Computed properties of CoSnCl5F (P1)

CoSnCl5F was built from CoSnF6 (R-3) by replacing 83.3% of the F by Cl in an ordered pattern.

Structure relaxed by PBEsol in our DFT code. Also run on that structure: the hybrid HSE06 (VASP). Relaxed separately: r2SCAN (our DFT code).

Computing times, on virtual CPUs of a shared AMD EPYC server
Method | k-points | One run
PBEsol (our DFT code) | 6×6×6 | 4 min on 1 CPU
r2SCAN (our DFT code) | 6×6×6 | 5 min on 1 CPU
HSEsol (our DFT code) | 3×3×3 | 4.9 min on 1 CPU
HSE06 (VASP) | 3×3×3 | not given
PBEsol+DMFT (w2dynamics) | 8×6×6 | not given
One run is the wall time to compute the 8-atom cell from scratch, at fixed geometry with those k-points, plus any analysis of its bands, orbitals and charges, which differs between methods. Semilocal runs correct the energies, forces and stresses of HSEsol (our DFT code) and HSE06 (VASP) for a coarse k-mesh, and a single run's time leaves them out. DMFT's k-points and times are for primitive cells, which can have fewer atoms, and one run covers its bands and all the iterations of its loop.

The HSE06 k-mesh is coarse, which can put its gap about 0.1 eV off. Bulk CoSnCl5F was computed with parallel spins. At its relaxed geometry under PBEsol, the lower of two antiparallel starts ends within 15 meV per magnetic atom, so the true order is left open.

The crystal is triclinic (P1). Its primitive cell in extended XYZ format, in Å:
8
Lattice="3.0596 1.7645 5.4237 -2.9076 1.8712 5.3013 0.1679 -3.4212 5.2916" pbc="T T T"
Cl -0.802 -1.61 6.516
Cl 1.064 1.93 9.399
Cl -1.025 1.892 6.734
Cl 1.261 -1.578 9.407
Cl 2.112 0.151 6.689
F -1.573 -0.194 9.284
Co -2.697 -1.494 10.555
Sn 0.041 0.103 8.068

At 0 K, PBEsol finds no imaginary vibration at the zone centre. Its PBEsol energy of mixing from CoSnF6 and CoSnCl6 in the R-3 structure is +32 meV/atom.

Property | PBEsol | HSE06 | r2SCAN
Band gap (eV) | 0.15 | 3.15 | 1.60
Formation energy (eV/atom) | −0.980 | n/a | −1.245
Spin moment per atom (μB) | 0.38 | 0.38 | 0.38
Volume per atom (Å³) | 20.84 | n/a | 21.48
Bulk modulus (GPa) | 32 | n/a | 34
Harmonic-mean electron mass (m_e) | n/a | 0.705 | 2.664

The PBEsol gap is so narrow that the bands may be crossed or inverted. G0W0@HSE06 in the program VASP has no result, as it failed a test of convergence. Dynamical mean-field theory (PBEsol+DMFT in w2dynamics; U = 8.1 eV and J = 0.88 eV on Co d; a static U of 4 eV on Cl p and 12 eV on F p) describes the paramagnet at 600 K. Such results depend on U and J, and a gap is typically 0.6 eV off. The paramagnet is an insulator, whose states are 83% Co d just below the gap and 7% just above. It has a gap of about 1.8 eV and unscreened d moments of up to 2.9 μB.